Relaxed structures: TiPtS4

In TiPtS4, one Pt atom in 6 was replaced by Al, Ga or Rh. All runs used one cell of 36 atoms, in which the atoms and the lattice relaxed.

TiPtS4 (P-3m1), relaxed in r2SCAN+D3(BJ)-ATM:
{"group": "P-3m1", "cell": {"a": 3.485, "c": 22.194}, "sites": [["Pt", "2c", 0, 0, 0.3782], ["S", "2d", "1/3", "2/3", 0.1902], ["S", "2d", "1/3", "2/3", 0.435], ["S", "2d", "1/3", "2/3", 0.6788], ["S", "2d", "1/3", "2/3", 0.9336], ["Ti", "2c", 0, 0, 0.1282]]}

Al substituting for Pt in TiPtS4 (P-3m1), 1 in 6, relaxed in r2SCAN+D3(BJ):
{"group": "P31m", "cell": {"a": 6.018, "c": 21.546}, "sites": [["Al", "1a", 0, 0, 0.3827], ["Pt", "1a", 0, 0, 0.6151], ["Pt", "2b", "1/3", "2/3", 0.3867], ["Pt", "2b", "1/3", "2/3", 0.6145], ["S", "3c", 0, 0.3321, 0.5567], ["S", "3c", 0, 0.3332, 0.0664], ["S", "3c", 0, 0.3333, 0.8054], ["S", "3c", 0, 0.3384, 0.326], ["S", "3c", 0, 0.6657, 0.6741], ["S", "3c", 0, 0.6666, 0.1941], ["S", "3c", 0, 0.6667, 0.9331], ["S", "3c", 0, 0.6675, 0.4444], ["Ti", "1a", 0, 0, 0.131], ["Ti", "1a", 0, 0, 0.8693], ["Ti", "2b", "1/3", "2/3", 0.1302], ["Ti", "2b", "1/3", "2/3", 0.8694]]}

Al substituting for Pt in TiPtS4 (P-3m1), 1 in 6, relaxed in rVV10:
{"group": "P31m", "cell": {"a": 6.112, "c": 21.595}, "sites": [["Al", "1a", 0, 0, 0.6191], ["Pt", "1a", 0, 0, 0.3827], ["Pt", "2b", "1/3", "2/3", 0.3833], ["Pt", "2b", "1/3", "2/3", 0.6156], ["S", "3c", 0, 0.3322, 0.4424], ["S", "3c", 0, 0.3329, 0.9344], ["S", "3c", 0, 0.3334, 0.1946], ["S", "3c", 0, 0.3366, 0.6769], ["S", "3c", 0, 0.6659, 0.3227], ["S", "3c", 0, 0.6663, 0.806], ["S", "3c", 0, 0.6667, 0.0661], ["S", "3c", 0, 0.6681, 0.5567], ["Ti", "1a", 0, 0, 0.1304], ["Ti", "1a", 0, 0, 0.8687], ["Ti", "2b", "1/3", "2/3", 0.1301], ["Ti", "2b", "1/3", "2/3", 0.8707]]}

Ga substituting for Pt in TiPtS4 (P-3m1), 1 in 6, relaxed in r2SCAN+D3(BJ):
{"group": "P31m", "cell": {"a": 6.03, "c": 21.532}, "sites": [["Ga", "1a", 0, 0, 0.3817], ["Pt", "1a", 0, 0, 0.6152], ["Pt", "2b", "1/3", "2/3", 0.3879], ["Pt", "2b", "1/3", "2/3", 0.6145], ["S", "3c", 0, 0.3333, 0.9326], ["S", "3c", 0, 0.3336, 0.1936], ["S", "3c", 0, 0.3344, 0.6739], ["S", "3c", 0, 0.3367, 0.4458], ["S", "3c", 0, 0.655, 0.3264], ["S", "3c", 0, 0.6667, 0.8051], ["S", "3c", 0, 0.6669, 0.0661], ["S", "3c", 0, 0.6679, 0.5568], ["Ti", "1a", 0, 0, 0.1308], ["Ti", "1a", 0, 0, 0.8689], ["Ti", "2b", "1/3", "2/3", 0.1297], ["Ti", "2b", "1/3", "2/3", 0.8691]]}

Ga substituting for Pt in TiPtS4 (P-3m1), 1 in 6, relaxed in rVV10:
{"group": "P31m", "cell": {"a": 6.128, "c": 21.593}, "sites": [["Ga", "1a", 0, 0, 0.3794], ["Pt", "1a", 0, 0, 0.6174], ["Pt", "2b", "1/3", "2/3", 0.3855], ["Pt", "2b", "1/3", "2/3", 0.6168], ["S", "3c", 0, 0.3322, 0.5579], ["S", "3c", 0, 0.3327, 0.0653], ["S", "3c", 0, 0.3334, 0.8053], ["S", "3c", 0, 0.3453, 0.3231], ["S", "3c", 0, 0.6623, 0.4448], ["S", "3c", 0, 0.6657, 0.6772], ["S", "3c", 0, 0.666, 0.1934], ["S", "3c", 0, 0.6668, 0.9335], ["Ti", "1a", 0, 0, 0.1313], ["Ti", "1a", 0, 0, 0.8693], ["Ti", "2b", "1/3", "2/3", 0.1286], ["Ti", "2b", "1/3", "2/3", 0.8697]]}

Rh substituting for Pt in TiPtS4 (P-3m1), 1 in 6, relaxed in r2SCAN+D3(BJ):
{"group": "P31m", "cell": {"a": 6.033, "c": 21.366}, "sites": [["Pt", "1a", 0, 0, 0.387], ["Pt", "2b", "1/3", "2/3", 0.3871], ["Pt", "2b", "1/3", "2/3", 0.6137], ["Rh", "1a", 0, 0, 0.6134], ["S", "3c", 0, 0.3321, 0.6731], ["S", "3c", 0, 0.3332, 0.4454], ["S", "3c", 0, 0.3333, 0.9321], ["S", "3c", 0, 0.3333, 0.1954], ["S", "3c", 0, 0.6665, 0.3275], ["S", "3c", 0, 0.6667, 0.0669], ["S", "3c", 0, 0.6667, 0.8036], ["S", "3c", 0, 0.6699, 0.5567], ["Ti", "1a", 0, 0, 0.131], ["Ti", "1a", 0, 0, 0.8676], ["Ti", "2b", "1/3", "2/3", 0.1309], ["Ti", "2b", "1/3", "2/3", 0.8678]]}

Rh substituting for Pt in TiPtS4 (P-3m1), 1 in 6, relaxed in rVV10:
{"group": "P31m", "cell": {"a": 6.13, "c": 21.424}, "sites": [["Pt", "1a", 0, 0, 0.3845], ["Pt", "2b", "1/3", "2/3", 0.3846], ["Pt", "2b", "1/3", "2/3", 0.6167], ["Rh", "1a", 0, 0, 0.6164], ["S", "3c", 0, 0.3312, 0.6768], ["S", "3c", 0, 0.3332, 0.4441], ["S", "3c", 0, 0.3332, 0.9328], ["S", "3c", 0, 0.3334, 0.195], ["S", "3c", 0, 0.6665, 0.324], ["S", "3c", 0, 0.6666, 0.8037], ["S", "3c", 0, 0.6667, 0.0657], ["S", "3c", 0, 0.6699, 0.5582], ["Ti", "1a", 0, 0, 0.1302], ["Ti", "1a", 0, 0, 0.868], ["Ti", "2b", "1/3", "2/3", 0.1301], ["Ti", "2b", "1/3", "2/3", 0.8685]]}

Rh substituting for Pt in TiPtS4 (P-3m1), 1 in 6, relaxed in r2SCAN+D3(BJ)-ATM:
{"group": "P31m", "cell": {"a": 6.04, "c": 21.614}, "sites": [["Pt", "1a", 0, 0, 0.6128], ["Pt", "2b", "1/3", "2/3", 0.3867], ["Pt", "2b", "1/3", "2/3", 0.6127], ["Rh", "1a", 0, 0, 0.3871], ["S", "3c", 0, 0.3322, 0.3279], ["S", "3c", 0, 0.3332, 0.5551], ["S", "3c", 0, 0.3333, 0.0682], ["S", "3c", 0, 0.3333, 0.8056], ["S", "3c", 0, 0.6666, 0.6716], ["S", "3c", 0, 0.6667, 0.9326], ["S", "3c", 0, 0.6667, 0.1952], ["S", "3c", 0, 0.6698, 0.4431], ["Ti", "1a", 0, 0, 0.132], ["Ti", "1a", 0, 0, 0.8693], ["Ti", "2b", "1/3", "2/3", 0.1318], ["Ti", "2b", "1/3", "2/3", 0.8693]]}
